Relaxed structures: CoAs2

In CoAs2, every Co atom was replaced by Rh or Ir. Each began in the structure of CoAs2, and the atoms and the lattice relaxed within its symmetry.

CoAs2 (P21/c), relaxed in LDA (GPAW):
{"group": "P2_1/c", "cell": {"a": 5.813, "b": 5.766, "c": 5.872, "beta": 116.04}, "sites": [["As", "4e", 0.1569, 0.6364, 0.3247], ["As", "4e", 0.3472, 0.1346, 0.6306], ["Co", "4e", 0.2278, 0.5003, 0.7132]]}

RhAs2 (P21/c), relaxed in LDA (GPAW):
{"group": "P2_1/c", "cell": {"a": 6.022, "b": 6.04, "c": 6.12, "beta": 114.36}, "sites": [["As", "4e", 0.1615, 0.6301, 0.3165], ["As", "4e", 0.3439, 0.1295, 0.6283], ["Rh", "4e", 0.2274, 0.5004, 0.7094]]}

IrAs2 (P21/c), relaxed in LDA (GPAW):
{"group": "P2_1/c", "cell": {"a": 6.026, "b": 6.041, "c": 6.136, "beta": 113.19}, "sites": [["As", "4e", 0.1617, 0.63, 0.3144], ["As", "4e", 0.3458, 0.1275, 0.6243], ["Ir", "4e", 0.2273, 0.0002, 0.2069]]}

IrAs2 (P21/c), held on the lattice of CoAs2, relaxed in LDA (GPAW):
{"group": "P2_1/c", "cell": {"a": 5.813, "b": 5.766, "c": 5.872, "beta": 116.05}, "sites": [["As", "4e", 0.1641, 0.6281, 0.3083], ["As", "4e", 0.344, 0.1295, 0.6279], ["Ir", "4e", 0.227, 0.0011, 0.2072]]}
